Trigonal PtCuAl4 from first principles

The starting structure is that of PtAl2 (Fm-3m), with half of the Pt replaced by Cu in one ordered arrangement.

Method
We optimised the atoms and lattice with plane-wave PBEsol in GPAW, keeping the symmetry. For comparison we relaxed it with the machine-learned potential PET-MAD-S 1.6.

Computing times, on virtual CPUs of a shared server
Method | k-points | One run
PBEsol (GPAW) | 10×10×10 | 4.5 min on 2 CPUs
PET-MAD-S 1.6 | n/a | under 1 s on 1 CPU
One run is the wall time to compute the 6-atom cell from scratch, at fixed geometry with those k-points, plus any analysis of its bands, orbitals and charges, which differs between methods.

The density of states is a broadened average over interpolated bands, and can be 20% or more from the value at the Fermi level itself.

Properties
Formation energy (eV/atom): PBEsol gives −0.515, PET-MAD-S 1.6 gives −0.573
Volume per atom (Å³): PBEsol gives 16.49, PET-MAD-S 1.6 gives 16.65
Bulk modulus (GPa): PET-MAD-S 1.6 gives 107
Density of states at E_F (states/eV per atom): PBEsol gives 0.34

It has no band gap in PBEsol.

Stability
At 0 K, PET-MAD-S 1.6 finds no imaginary vibration in a supercell of 24 atoms.

Structure
Trigonal, R-3m (No. 166, hexagonal axes), with a = 4.115 Å, c = 20.245 Å
Al 6c (0, 0, 0.3774), 6c (0, 0, 0.1267)
Cu 3b (0, 0, 1/2)
Pt 3a (0, 0, 0)